Pt3Ag2 (R-3m)

The starting structure is a calculated one from the Alexandria database (agm003193108).

How was it computed?
r2SCAN: meta-GGA DFT (our DFT code), gave the structure
HSE06: hybrid DFT (our DFT code), at the r2SCAN geometry
PBEsol: plane-wave DFT (our DFT code), relaxed for itself
PET-OMat-S: machine-learned potential, relaxed for itself

Computing times, on virtual CPUs of a shared AMD EPYC server
Method | k-points | One run
r2SCAN (our DFT code) | 14×14×14 | 1.9 min on 1 CPU
r2SCAN (VASP) | 14×14×14 | not given
PBEsol (our DFT code) | 14×14×14 | 61 s on 1 CPU
MVS (VASP) | 14×14×14 | not given
r2SCAN+SOC (our DFT code) | 14×14×14 | 64 s on 4 CPUs
HSE06 (our DFT code) | 13×13×13 | 39 s on 16 CPUs
PET-OMat-S | n/a | under 1 s on 1 CPU
One run is the wall time to compute the 5-atom cell from scratch, at fixed geometry with those k-points, plus any analysis of its bands, orbitals and charges, which differs between methods.

HSE06 tends to make a metal's bands too wide and its moments too large, so a GGA is often nearer to measurement. The density of states is a broadened average over interpolated bands, and can be 20% or more from the value at the Fermi level itself.

Where are the atoms?
{"space_group": "R-3m (No. 166, hexagonal axes)", "abc_angstrom": [2.782, 2.782, 35.488], "angles": [90, 90, 120], "sites": [["Ag", "6c", 0, 0, 0.4003], ["Pt", "3a", 0, 0, 0], ["Pt", "6c", 0, 0, 0.1997]]}

What does the calculation predict?
Property | Method and value
Formation energy (eV/atom) | r2SCAN gives −0.044, PBEsol gives −0.020, PET-OMat-S gives −0.035
Volume per atom (Å³) | r2SCAN gives 15.86, PBEsol gives 15.48, PET-OMat-S gives 16.22
Bulk modulus (GPa) | PBEsol gives 214, PET-OMat-S gives 171
Density of states at E_F (states/eV per atom) | r2SCAN gives 0.75, HSE06 gives 0.54, PBEsol gives 0.84
Shear modulus (GPa) | PBEsol gives 67, PET-OMat-S gives 56
Debye temperature from elasticity (K) | PBEsol gives 265, PET-OMat-S gives 244
Highest phonon at Γ (cm⁻¹) | PBEsol gives 190, PET-OMat-S gives 172

It has no band gap in r2SCAN, and the states at the Fermi level are mainly Pt d. It has none in HSE06 either.

What is known of its stability?
At 0 K, PBEsol finds no imaginary vibration at the zone centre.